HfZr3Ga2 (Fmm2)

This crystal was modelled from Zr2Ga (I4/mcm) by replacing 25% of the Zr by Hf in an ordered pattern.

Method
The geometry is from r2SCAN (VASP, 450 eV cutoff) under symmetry constraints. Values from PBEsol (Quantum ESPRESSO) and the machine-learned potential PET-OMAD-S follow a separate relaxation.

Computing times, on virtual CPUs of a shared server
Method | k-points | One run
r2SCAN (VASP) | 9×9×9 | not given
r2SCAN (GPAW) | 9×9×9 | 9.1 min on 8 CPUs
PBEsol (Quantum ESPRESSO) | 9×9×9 | not given
PET-OMAD-S | n/a | under 1 s on 1 CPU
One run is the wall time to compute the 6-atom cell from scratch, at fixed geometry with those k-points, plus any analysis of its bands, orbitals and charges, which differs between methods.

The density of states is a broadened average over interpolated bands, and can be 20% or more from the value at the Fermi level itself.

Structure
The crystal is orthorhombic (Fmm2). Its primitive cell in JSON:
{"lattice_angstrom": [[-3.324, 3.324, 2.6974], [3.324, -3.324, 2.6974], [3.3663, 3.3663, -2.6974]], "species": ["Ga", "Ga", "Hf", "Zr", "Zr", "Zr"], "fractional": [[0.2499, 0.2499, 0.9998], [0.7499, 0.7499, 0.9998], [0.655, 0.155, 0.81], [0.8472, 0.6531, 0.5003], [0.345, 0.845, 0.1899], [0.1531, 0.3472, 0.5003]]}

Properties
Method | Formation energy (eV/atom) | Volume per atom (Å³) | Bulk modulus (GPa) | Density of states within 0.4 eV of E_F (states/eV per atom)
r2SCAN | −0.519 | 20.12 | n/a | 0.89
PBEsol | −0.491 | 19.54 | n/a | 0.95
PET-OMAD-S | −0.490 | 19.56 | 103 | n/a

It has no band gap in r2SCAN, and the states at the Fermi level are mainly Zr d and Hf d.

Stability
At 0 K, PET-OMAD-S finds no imaginary vibration in a supercell of 48 atoms.